Relaxed structures: TeI4

In TeI4, one I atom in 24 (1-fold site) was replaced by S, Cl or Se. All runs used one cell of 30 atoms, in which the atoms and the lattice relaxed.

TeI4 (P-1), relaxed in rVV10 (our DFT code):
{"group": "P-1", "cell": {"a": 7.126, "b": 7.252, "c": 8.473, "alpha": 90.03, "beta": 90.1, "gamma": 107.82}, "sites": [["I", "2i", 0.2602, 0.9906, 0.8718], ["I", "2i", 0.2606, 0.4909, 0.129], ["I", "2i", 0.2623, 0.4876, 0.6154], ["I", "2i", 0.264, 0.9875, 0.3854], ["Te", "2i", 0.0002, 0.75, 0.1584]]}

TeI4 (P-1), relaxed in HSE06+D3(BJ) (VASP):
{"group": "P-1", "cell": {"a": 6.947, "b": 7.025, "c": 8.265, "alpha": 90.27, "beta": 90.38, "gamma": 106.98}, "sites": [["I", "2i", 0.2532, 0.4841, 0.6203], ["I", "2i", 0.2573, 0.9855, 0.3828], ["I", "2i", 0.2592, 0.99, 0.872], ["I", "2i", 0.2605, 0.4917, 0.13], ["Te", "2i", 0.0001, 0.7507, 0.1552]]}

S substituting for I (1-fold site) in TeI4 (P-1), 1 in 24, relaxed in rVV10 (our DFT code):
30
Lattice="6.833 -8.4633 1.8181 0.37 8.4705 7.2073 -6.4086 -8.4258 5.3253" pbc="T T T"
I -1.564 -1.063 3.007
I -1.601 -5.224 3.069
I 2.031 -7.388 4.122
I 1.985 -3.26 4.135
I 2.007 1.076 4.202
I 5.183 -5.156 4.844
Te 0.221 -1.312 5.295
Te 0.309 -9.813 5.38
I -4.586 -9.565 5.854
S -4.661 -5.151 5.931
I -1.42 -7.336 6.614
I -1.458 -3.262 6.613
I -1.423 1.133 6.631
I -1.364 -11.749 6.675
Te -6 -6.688 6.91
I 2.192 -9.552 7.739
I 2.185 -5.167 7.706
I 2.154 -1.084 7.752
I 2.177 3.278 7.759
I 5.409 1.055 8.443
I 5.394 -3.261 8.518
Te 0.472 -7.103 8.978
Te 0.486 1.316 8.975
I -4.456 -3.264 9.454
I -1.211 -9.515 10.215
I -1.211 -5.14 10.21
I -1.212 -1.133 10.222
I 2.389 -7.323 11.321
I 2.383 -3.296 11.411
Te 0.698 -9.757 12.6

S substituting for I (1-fold site) in TeI4 (P-1), 1 in 24, relaxed in HSE06+D3(BJ) (our DFT code) (doubtful: a missing or small moment may come from starting with too little spin, or none):
30
Lattice="6.6634 -8.2859 1.6489 0.2506 8.2893 6.9333 -6.452 -8.3101 5.3072" pbc="T T T"
I -1.593 -5.133 2.92
I -1.575 -1.08 2.948
I 1.841 -7.268 4.026
I 1.817 1.021 3.987
I 1.886 -3.191 4.096
I 5.001 -5.092 4.459
Te 0.142 -9.612 5.246
Te 0.117 -1.312 5.161
I -4.681 -9.39 5.859
S -4.795 -5.166 5.859
I -1.502 -11.488 6.439
I -1.559 -7.199 6.422
I -1.484 -3.193 6.404
I -1.526 1.041 6.366
Te -6.142 -6.648 6.797
I 1.951 -9.402 7.522
I 1.948 -5.126 7.533
I 2.038 -1.018 7.49
I 1.961 3.134 7.49
I 5.128 0.993 8.024
I 5.201 -3.175 8.054
Te 0.264 -7.007 8.704
Te 0.307 1.254 8.665
I -4.625 -3.243 9.324
I -1.393 -9.348 9.887
I -1.394 -5.131 9.863
I -1.387 -1.104 9.871
I 2.068 -7.216 10.997
I 2.045 -3.198 11.038
Te 0.421 -9.614 12.196

Cl substituting for I (1-fold site) in TeI4 (P-1), 1 in 24, relaxed in rVV10 (our DFT code):
30
Lattice="6.8785 -8.4288 1.8218 0.3783 8.4474 7.2532 -6.4959 -8.4187 5.3758" pbc="T T T"
Te 0.112 1.355 1.792
I -1.584 -1.021 3.042
I -1.635 -5.181 3.058
I 2.001 -7.336 4.135
I 1.999 1.121 4.145
I 1.997 -3.224 4.158
I 5.285 -5.15 4.857
Te 0.298 -9.77 5.415
Te 0.289 -1.313 5.428
I -4.667 -9.463 5.883
Cl -4.918 -5.382 6.087
I -1.432 -3.231 6.647
I -1.43 -11.675 6.652
I -1.425 -7.303 6.665
I -1.414 1.112 6.692
I 2.167 -9.539 7.774
I 2.208 -5.16 7.774
I 2.18 -1.067 7.773
I 2.196 3.286 7.813
I 5.449 -3.224 8.505
I 5.481 1.122 8.509
Te 0.475 -7.07 9.009
Te 0.473 1.364 9.053
I -4.478 -3.229 9.562
I -1.236 -9.49 10.289
I -1.228 -5.146 10.263
I -1.205 -1.083 10.302
I 2.374 -7.311 11.365
I 2.406 -3.263 11.497
Te 0.676 -9.733 12.619

Cl substituting for I (1-fold site) in TeI4 (P-1), 1 in 24, relaxed in HSE06+D3(BJ) (VASP):
30
Lattice="6.745 -8.2423 1.7028 0.2989 8.2593 7.0457 -6.3789 -8.1929 5.2423" pbc="T T T"
Te 0.091 1.302 1.733
I -1.542 -5.085 2.949
I -1.571 -1.004 2.967
I 1.945 -7.152 3.979
I 1.883 -3.106 4.023
I 1.924 1.109 4.002
I 5.207 -5.073 4.651
Te 0.277 -9.5 5.235
Te 0.254 -1.246 5.257
I -4.602 -9.224 5.732
Cl -4.889 -5.255 5.921
I -1.375 -11.361 6.433
I -1.393 -3.114 6.442
I -1.416 -7.116 6.459
I -1.425 1.098 6.494
I 2.086 -9.294 7.509
I 2.081 -5.049 7.524
I 2.075 -1.035 7.524
I 2.051 3.191 7.571
I 5.327 -3.128 8.193
I 5.307 1.09 8.213
Te 0.42 -6.909 8.72
Te 0.399 1.319 8.769
I -4.506 -3.083 9.31
I -1.203 -5.037 9.941
I -1.256 -9.247 9.972
I -1.252 -1.037 10.001
I 2.262 -7.115 10.991
I 2.219 -3.125 11.125
Te 0.597 -9.455 12.222

Se substituting for I (1-fold site) in TeI4 (P-1), 1 in 24, spin-polarized, relaxed in rVV10 (our DFT code):
30
Lattice="6.8245 -8.4428 1.7987 0.3716 8.4693 7.2127 -6.4616 -8.4382 5.3468" pbc="T T T"
I -1.579 -1.094 3.017
I -1.622 -5.219 3.052
I 1.994 -7.392 4.124
I 1.977 -3.261 4.148
I 1.987 1.093 4.196
I 5.158 -5.155 4.827
Te 0.203 -1.322 5.292
Te 0.267 -9.791 5.384
I -4.635 -9.592 5.869
Se -4.662 -5.103 5.923
I -1.471 -7.33 6.618
I -1.487 -3.272 6.623
I -1.444 1.121 6.64
I -1.396 -11.73 6.694
Te -6.124 -6.774 6.988
I 2.156 -9.519 7.731
I 2.145 -5.15 7.728
I 2.149 -1.071 7.75
I 2.171 3.275 7.762
I 5.416 1.097 8.436
I 5.386 -3.246 8.485
Te 0.43 -7.084 8.989
Te 0.471 1.308 8.968
I -4.506 -3.266 9.447
I -1.263 -9.495 10.226
I -1.263 -5.139 10.218
I -1.238 -1.122 10.227
I 2.346 -7.324 11.329
I 2.349 -3.297 11.433
Te 0.643 -9.756 12.598

Se substituting for I (1-fold site) in TeI4 (P-1), 1 in 24, spin-polarized, relaxed in HSE06+D3(BJ) (our DFT code):
30
Lattice="6.6645 -8.2662 1.7077 0.3324 8.3057 7.027 -6.4235 -8.3094 5.2825" pbc="T T T"
Te 0.219 1.355 1.679
I -1.603 -5.118 2.923
I -1.6 -1.101 3.012
I 1.861 -7.216 4.03
I 1.901 1.075 4.049
I 1.853 -3.162 4.062
I 5.186 -5.075 4.59
Te 0.174 -1.298 5.226
Te 0.165 -9.542 5.273
I -4.652 -9.439 5.769
Se -4.626 -5.316 5.863
I -1.383 -11.471 6.517
I -1.592 -7.151 6.483
I -1.452 -3.155 6.478
I -1.451 1.081 6.488
I 1.993 -9.344 7.545
I 1.982 -5.096 7.563
I 2.039 -1.039 7.565
I 2.031 3.158 7.553
I 5.268 -3.133 8.167
I 5.296 1.106 8.2
Te 0.386 1.289 8.747
Te 0.319 -6.953 8.761
I -4.536 -3.178 9.299
I -1.351 -9.316 10.005
I -1.296 -5.08 9.979
I -1.301 -1.064 10.007
I 2.137 -7.157 11.017
I 2.144 -3.131 11.152
Te 0.491 -9.579 12.257
